TlIn3S4 (I-42m)

TlIn3S4 was built from TlSe (I4/mcm) by replacing Se by S, then replacing 75% of the Tl by In in an ordered pattern.

We optimised the atoms and lattice with plane-wave r2SCAN in our DFT code, keeping the symmetry. We then ran mBJ (VASP) on the result. For comparison we relaxed it with PBEsol (our DFT code).

Computing times, on virtual CPUs of a shared Intel Xeon (Granite Rapids) server
Method | k-points | One run
r2SCAN (our DFT code) | 5×5×5 | 1.7 min on 1 CPU
r2SCAN (GPAW) | 5×5×5 | not given
PBEsol (our DFT code) | 5×5×5 | 56 s on 1 CPU
mBJ (VASP) | 5×5×5 | not given
One run is the wall time to compute the 8-atom cell from scratch, at fixed geometry with those k-points, plus any analysis of its bands, orbitals and charges, which differs between methods.

A machine-learned potential finds that this structure, once disturbed, distorts and gains at least 19 meV per atom. Spin-orbit coupling is left out of the properties listed below, though the crystal holds Tl. The formation energy's elemental references include the S8 molecule.

data_TlIn3S4
_symmetry_space_group_name_H-M 'I-42m'
_symmetry_Int_Tables_number 121
_cell_length_a 7.852
_cell_length_b 7.852
_cell_length_c 6.72
_cell_angle_alpha 90
_cell_angle_beta 90
_cell_angle_gamma 90
loop_
_atom_site_label
_atom_site_fract_x
_atom_site_fract_y
_atom_site_fract_z
S1 0.3292 0.3292 0.2407
In1 0 0.5 0
In2 0 0 0.5
Tl1 0 0 0

At 0 K, PBEsol finds it unstable, with imaginary vibration at the zone centre (down to 69i cm⁻¹).

Band gap (eV): r2SCAN gives 0.46, mBJ gives 0.69, PBEsol gives 0.00
Formation energy (eV/atom): r2SCAN gives −0.413, PBEsol gives −0.296
Volume per atom (Å³): r2SCAN gives 25.90, PBEsol gives 24.39
Harmonic-mean electron mass (m_e): r2SCAN gives 0.565, mBJ gives 0.465
Harmonic-mean hole mass (m_e): r2SCAN gives 0.48, mBJ gives 0.53

In r2SCAN the gap is direct; the valence edge is mainly S p and In s; the conduction edge is mainly In p. Local-orbital vdW-DF in the program SIESTA disagrees on the volume per atom, giving 29.29 Å³.